Relaxed structures: AlN

The outermost plane of Al on both faces of a (001) film of AlN was replaced by B, Sc or In. The film has 10 atoms in its cell. They relaxed, at the in-plane lattice that an earlier step gave it.

A (001) film of AlN, about 10 Å thick, relaxed in PBEsol (VASP):
10
Lattice="2.8672 0 0 0 2.8672 0 0 0 21.1098" pbc="T T F"
Al 0 0 6.547
N 1.434 1.434 6.474
N 0 0 8.541
Al 1.434 1.434 8.528
Al 0 0 10.555
N 1.434 1.434 10.555
N 0 0 12.569
Al 1.434 1.434 12.581
Al 0 0 14.562
N 1.434 1.434 14.636

A (001) film of AlN, about 10 Å thick, relaxed in LDA (CP2K):
10
Lattice="2.8672 0 0 0 2.8672 0 0 0 21.1098" pbc="T T F"
N 1.434 1.434 6.547
Al 0 0 6.613
N 0 0 8.576
Al 1.434 1.434 8.564
Al 0 0 10.555
N 1.434 1.434 10.555
N 0 0 12.534
Al 1.434 1.434 12.546
Al 0 0 14.497
N 1.434 1.434 14.562

A (001) film of AlN, about 10 Å thick, with B for the outermost Al, relaxed in PBEsol (VASP):
10
Lattice="2.8672 0 0 0 2.8672 0 0 0 21.2001" pbc="T T F"
N 1.434 1.434 6.724
B 0 0 6.974
N 0 0 8.571
Al 1.434 1.434 8.575
Al 0 0 10.6
N 1.434 1.434 10.6
N 0 0 12.629
Al 1.434 1.434 12.625
B 0 0 14.226
N 1.434 1.434 14.476

A (001) film of AlN, about 10 Å thick, with B for the outermost Al, relaxed in LDA (CP2K):
10
Lattice="2.8672 0 0 0 2.8672 0 0 0 21.2001" pbc="T T F"
N 1.434 1.434 6.794
B 0 0 7.027
N 0 0 8.605
Al 1.434 1.434 8.613
Al 0 0 10.6
N 1.434 1.434 10.6
N 0 0 12.595
Al 1.434 1.434 12.587
B 0 0 14.173
N 1.434 1.434 14.406

A (001) film of AlN, about 10 Å thick, with Sc for the outermost Al, relaxed in PBEsol (VASP):
10
Lattice="2.8672 0 0 0 2.8672 0 0 0 21.2001" pbc="T T F"
Sc 0 0 6.398
N 1.434 1.434 6.44
N 0 0 8.588
Al 1.434 1.434 8.566
Al 0 0 10.6
N 1.434 1.434 10.6
N 0 0 12.612
Al 1.434 1.434 12.634
Sc 0 0 14.803
N 1.434 1.434 14.76

A (001) film of AlN, about 10 Å thick, with Sc for the outermost Al, relaxed in LDA (CP2K):
10
Lattice="2.8672 0 0 0 2.8672 0 0 0 21.2001" pbc="T T F"
Sc 0 0 6.471
N 1.434 1.434 6.515
N 0 0 8.624
Al 1.434 1.434 8.6
Al 0 0 10.6
N 1.434 1.434 10.6
N 0 0 12.576
Al 1.434 1.434 12.6
Sc 0 0 14.73
N 1.434 1.434 14.685

A (001) film of AlN, about 10 Å thick, with In for the outermost Al, relaxed in PBEsol (VASP):
10
Lattice="2.8672 0 0 0 2.8672 0 0 0 21.2001" pbc="T T F"
In 0 0 6.187
N 1.434 1.434 6.356
N 0 0 8.578
Al 1.434 1.434 8.575
Al 0 0 10.6
N 1.434 1.434 10.6
N 0 0 12.622
Al 1.434 1.434 12.625
N 1.434 1.434 14.844
In 0 0 15.014

A (001) film of AlN, about 10 Å thick, with In for the outermost Al, relaxed in LDA (CP2K):
10
Lattice="2.8672 0 0 0 2.8672 0 0 0 21.2001" pbc="T T F"
In 0 0 6.247
N 1.434 1.434 6.444
N 0 0 8.612
Al 1.434 1.434 8.608
Al 0 0 10.6
N 1.434 1.434 10.6
N 0 0 12.588
Al 1.434 1.434 12.592
N 1.434 1.434 14.756
In 0 0 14.953
